Relaxed structures: WP

In WP, every W atom was replaced by V, Nb or Ta. Each began in the structure of WP, and the atoms and the lattice relaxed within its symmetry.

WP (Pnma), relaxed in SCAN+rVV10 (VASP):
{"group": "Pnma", "cell": {"a": 5.708, "b": 3.237, "c": 6.172}, "sites": [["P", "4c", 0.182, 0.25, 0.4336], ["W", "4c", 0.0134, 0.25, 0.8132]]}

WP (Pnma), relaxed in AM05 (SIESTA):
{"group": "Pnma", "cell": {"a": 5.691, "b": 3.221, "c": 6.222}, "sites": [["P", "4c", 0.1816, 0.25, 0.4351], ["W", "4c", 0.0134, 0.25, 0.8122]]}

VP (Pnma), relaxed in PBEsol (our DFT code):
{"group": "Pnma", "cell": {"a": 5.465, "b": 3.09, "c": 6.112}, "sites": [["P", "4c", 0.1861, 0.25, 0.4359], ["V", "4c", 0.0053, 0.25, 0.812]]}

VP (Pnma), relaxed in r2SCAN (our DFT code):
{"group": "Pnma", "cell": {"a": 5.511, "b": 3.169, "c": 6.099}, "sites": [["P", "4c", 0.1908, 0.25, 0.4316], ["V", "4c", 0.0046, 0.25, 0.8117]]}

VP (Pnma), relaxed in HSE06 (our DFT code):
{"group": "Pnma", "cell": {"a": 5.466, "b": 3.133, "c": 6.03}, "sites": [["P", "4c", 0.1839, 0.25, 0.4323], ["V", "4c", 0.0048, 0.25, 0.8171]]}

NbP (Pnma), relaxed in PBEsol (our DFT code):
{"group": "Pnma", "cell": {"a": 5.966, "b": 3.299, "c": 6.451}, "sites": [["Nb", "4c", 0.005, 0.25, 0.8051], ["P", "4c", 0.1999, 0.25, 0.4335]]}

NbP (Pnma), relaxed in HSE06 (our DFT code):
{"group": "Pnma", "cell": {"a": 5.982, "b": 3.344, "c": 6.412}, "sites": [["Nb", "4c", 0.0044, 0.25, 0.8075], ["P", "4c", 0.2002, 0.25, 0.4302]]}

TaP (Pnma), relaxed in PBEsol (our DFT code):
{"group": "Pnma", "cell": {"a": 5.937, "b": 3.298, "c": 6.415}, "sites": [["P", "4c", 0.1964, 0.25, 0.4328], ["Ta", "4c", 0.0056, 0.25, 0.8075]]}

TaP (Pnma), relaxed in LDA (GPAW):
{"group": "Pnma", "cell": {"a": 5.911, "b": 3.286, "c": 6.369}, "sites": [["P", "4c", 0.1974, 0.25, 0.4322], ["Ta", "4c", 0.0056, 0.25, 0.8072]]}

TaP (Pnma), relaxed in SCAN+rVV10 (VASP):
{"group": "Pnma", "cell": {"a": 5.989, "b": 3.363, "c": 6.299}, "sites": [["P", "4c", 0.1992, 0.25, 0.4266], ["Ta", "4c", 0.0059, 0.25, 0.8098]]}

TaP (Pnma), relaxed in r2SCAN (our DFT code):
{"group": "Pnma", "cell": {"a": 6.056, "b": 3.389, "c": 6.309}, "sites": [["P", "4c", 0.2047, 0.25, 0.4249], ["Ta", "4c", 0.0049, 0.25, 0.8072]]}

TaP (Pnma), relaxed in HSE06 (our DFT code):
{"group": "Pnma", "cell": {"a": 5.978, "b": 3.341, "c": 6.383}, "sites": [["P", "4c", 0.1984, 0.25, 0.4297], ["Ta", "4c", 0.0052, 0.25, 0.809]]}

TaP (Pnma), relaxed in AM05 (SIESTA):
{"group": "Pnma", "cell": {"a": 5.926, "b": 3.279, "c": 6.414}, "sites": [["P", "4c", 0.196, 0.25, 0.4337], ["Ta", "4c", 0.0055, 0.25, 0.8074]]}

NbP (Pnma), held on the lattice of WP, relaxed in PBEsol (our DFT code):
{"group": "Pnma", "cell": {"a": 5.691, "b": 3.227, "c": 6.22}, "sites": [["Nb", "4c", 0.0087, 0.25, 0.8105], ["P", "4c", 0.1846, 0.25, 0.4361]]}

NbP (Pnma), held on the lattice of WP, relaxed in r2SCAN (our DFT code):
{"group": "Pnma", "cell": {"a": 5.735, "b": 3.266, "c": 6.206}, "sites": [["Nb", "4c", 0.0079, 0.25, 0.8093], ["P", "4c", 0.1895, 0.25, 0.433]]}

NbP (Pnma), held on the lattice of WP, relaxed in HSE06 (our DFT code):
{"group": "Pnma", "cell": {"a": 5.711, "b": 3.239, "c": 6.195}, "sites": [["Nb", "4c", 0.0079, 0.25, 0.8107], ["P", "4c", 0.1865, 0.25, 0.4347]]}
